Relaxed structures: ZrAl3

Superlattices of ZrAl3 and TiAl3 were built with (001) interfaces. Each has n planes of Zr and then n of Ti, and n was varied. Each stands free: its atoms and lattice relaxed, so the two kinds of layer share one in-plane lattice. The two pure crystals are given unstrained, in the same structure.

ZrAl3 (I4/mmm), relaxed in r2SCAN+rVV10 (VASP):
{"group": "I4/mmm", "cell": {"a": 3.992, "c": 17.192}, "sites": [["Al", "4c", 0, 0.5, 0], ["Al", "4d", 0, 0.5, 0.25], ["Al", "4e", 0, 0, 0.3745], ["Zr", "4e", 0, 0, 0.1189]]}

ZrTiAl6 (I4mm), 1 + 1 superlattice, relaxed in PBEsol (VASP):
{"group": "I4mm", "cell": {"a": 3.932, "c": 16.856}, "sites": [["Al", "2a", 0, 0, 0.3751], ["Al", "2a", 0, 0, 0.6252], ["Al", "4b", 0, 0.5, 0.0038], ["Al", "4b", 0, 0.5, 0.2464], ["Ti", "2a", 0, 0, 0.1186], ["Zr", "2a", 0, 0, 0.8807]]}

ZrTiAl6 (I4mm), 1 + 1 superlattice, relaxed in r2SCAN+rVV10 (VASP):
{"group": "I4mm", "cell": {"a": 3.935, "c": 16.849}, "sites": [["Al", "2a", 0, 0, 0.375], ["Al", "2a", 0, 0, 0.6254], ["Al", "4b", 0, 0.5, 0.0039], ["Al", "4b", 0, 0.5, 0.2462], ["Ti", "2a", 0, 0, 0.1186], ["Zr", "2a", 0, 0, 0.8806]]}

ZrTiAl6 (I4mm), 1 + 1 superlattice, relaxed in LDA (CP2K):
{"group": "I4mm", "cell": {"a": 3.886, "c": 16.655}, "sites": [["Al", "2a", 0, 0, 0.3749], ["Al", "2a", 0, 0, 0.6252], ["Al", "4b", 0, 0.5, 0.004], ["Al", "4b", 0, 0.5, 0.2463], ["Ti", "2a", 0, 0, 0.1183], ["Zr", "2a", 0, 0, 0.881]]}

ZrTiAl6 (P4/nmm), 2 + 2 superlattice, relaxed in PBEsol (VASP):
{"group": "P4/nmm", "origin": 2, "cell": {"a": 3.928, "c": 16.888}, "sites": [["Al", "2a", 0.25, 0.75, 0], ["Al", "2b", 0.25, 0.75, 0.5], ["Al", "2c", 0.25, 0.25, 0.6285], ["Al", "2c", 0.25, 0.25, 0.8783], ["Al", "4f", 0.25, 0.75, 0.2428], ["Ti", "2c", 0.25, 0.25, 0.1279], ["Zr", "2c", 0.25, 0.25, 0.3658]]}

ZrTiAl6 (P4/nmm), 2 + 2 superlattice, relaxed in r2SCAN+rVV10 (VASP):
{"group": "P4/nmm", "origin": 2, "cell": {"a": 3.931, "c": 16.88}, "sites": [["Al", "2a", 0.25, 0.75, 0], ["Al", "2b", 0.25, 0.75, 0.5], ["Al", "2c", 0.25, 0.25, 0.6284], ["Al", "2c", 0.25, 0.25, 0.8786], ["Al", "4f", 0.25, 0.75, 0.2426], ["Ti", "2c", 0.25, 0.25, 0.1277], ["Zr", "2c", 0.25, 0.25, 0.3657]]}

ZrTiAl6 (P4/nmm), 2 + 2 superlattice, relaxed in LDA (CP2K):
{"group": "P4/nmm", "origin": 2, "cell": {"a": 3.883, "c": 16.681}, "sites": [["Al", "2a", 0.25, 0.75, 0], ["Al", "2b", 0.25, 0.75, 0.5], ["Al", "2c", 0.25, 0.25, 0.6284], ["Al", "2c", 0.25, 0.25, 0.8785], ["Al", "4f", 0.25, 0.75, 0.2425], ["Ti", "2c", 0.25, 0.25, 0.128], ["Zr", "2c", 0.25, 0.25, 0.3655]]}

TiAl3 (I4/mmm), relaxed in r2SCAN (VASP):
{"group": "I4/mmm", "cell": {"a": 3.875, "c": 16.542}, "sites": [["Al", "4c", 0, 0.5, 0], ["Al", "4d", 0, 0.5, 0.25], ["Al", "4e", 0, 0, 0.3749], ["Ti", "4e", 0, 0, 0.1192]]}

TiAl3 (I4/mmm), relaxed in r2SCAN+rVV10 (VASP):
{"group": "I4/mmm", "cell": {"a": 3.869, "c": 16.52}, "sites": [["Al", "4c", 0, 0.5, 0], ["Al", "4d", 0, 0.5, 0.25], ["Al", "4e", 0, 0, 0.3749], ["Ti", "4e", 0, 0, 0.1193]]}

TiAl3 (I4/mmm), relaxed in LDA (CP2K):
{"group": "I4/mmm", "cell": {"a": 3.821, "c": 16.321}, "sites": [["Al", "4c", 0, 0.5, 0], ["Al", "4d", 0, 0.5, 0.25], ["Al", "4e", 0, 0, 0.375], ["Ti", "4e", 0, 0, 0.1188]]}
